Hexagonal BaHgSn from first principles

BaHgSn was built from BaAuSn (P-6m2) by replacing Au by Hg.

We optimised the atoms and lattice with plane-wave PBEsol in our DFT code, keeping the symmetry. For comparison we relaxed it with the hybrid HSE06 (our DFT code), r2SCAN (VASP) and OFR2 (VASP).

Computing times, on virtual CPUs of a shared AMD EPYC server
Method | k-points | One run
PBEsol (our DFT code) | 9×9×9 | 30 s on 1 CPU
r2SCAN (VASP) | 9×9×9 | not given
OFR2 (VASP) | 9×9×9 | not given
HSE06 (our DFT code) | 7×7×7 | 45 s on 4 CPUs
RPA@r2SCAN (VASP) | n/a | not given
One run is the wall time to compute the 3-atom cell from scratch, at fixed geometry with those k-points, plus any analysis of its bands, orbitals and charges, which differs between methods. The RPA's time for a cell covers about twenty starts of its program, on the primitive cell and several k-meshes, which count as one run.

A machine-learned potential finds that this structure, once disturbed, distorts and gains at least 13 meV per atom. The Fermi velocity is from interpolated bands, which at times puts it 10 to 20% too low. HSE06 tends to make a metal's bands too wide and its moments too large, so a GGA is often nearer to measurement. OFR2 is an orbital-free form of r2SCAN, made for metals, which takes the density's Laplacian in place of the kinetic energy density. The density of states is a broadened average over interpolated bands, and can be 20% or more from the value at the Fermi level itself.

Property | PBEsol | HSE06 | r2SCAN | OFR2
Formation energy (eV/atom) | −0.626 | −0.639 | −0.670 | −0.638
Volume per atom (Å³) | 33.19 | 34.63 | 34.60 | 33.28
Bulk modulus (GPa) | 37 | 35 | n/a | n/a
Density of states at E_F (states/eV per atom) | 0.46 | 0.27 | 0.34 | 0.39
Shear modulus (GPa) | 21 | 22 | n/a | n/a
Debye temperature from elasticity (K) | 171 | 177 | n/a | n/a
Highest phonon at Γ (cm⁻¹) | 144 | 138 | 139 | n/a
Mean Fermi velocity (10⁵ m/s) | 2.9 | 3.5 | 3.1 | 3.0

It has no band gap in PBEsol. It has none in HSE06 either. The machine-learned potential MACE-MPA-0 has no result, as it relaxes the parent to another structure.

At 0 K, PBEsol finds no imaginary vibration at the zone centre, though local-orbital WC in the program SIESTA finds it unstable, with imaginary vibration at the zone centre (down to 26i cm⁻¹). The RPA's numerical error is about 5 meV per atom in a crystal with a clear gap and 15 in one without, or at times three times that, so it doesn't resolve smaller differences. In RPA@r2SCAN (VASP), at the PBEsol geometry and so with some strain energy, this crystal's formation energy from the elements is −0.624 eV/atom.

Hexagonal, P-6m2 (No. 187), with a = 4.829 Å, c = 4.930 Å
Sn 1f (2/3, 1/3, 1/2)
Ba 1a (0, 0, 0)
Hg 1d (1/3, 2/3, 1/2)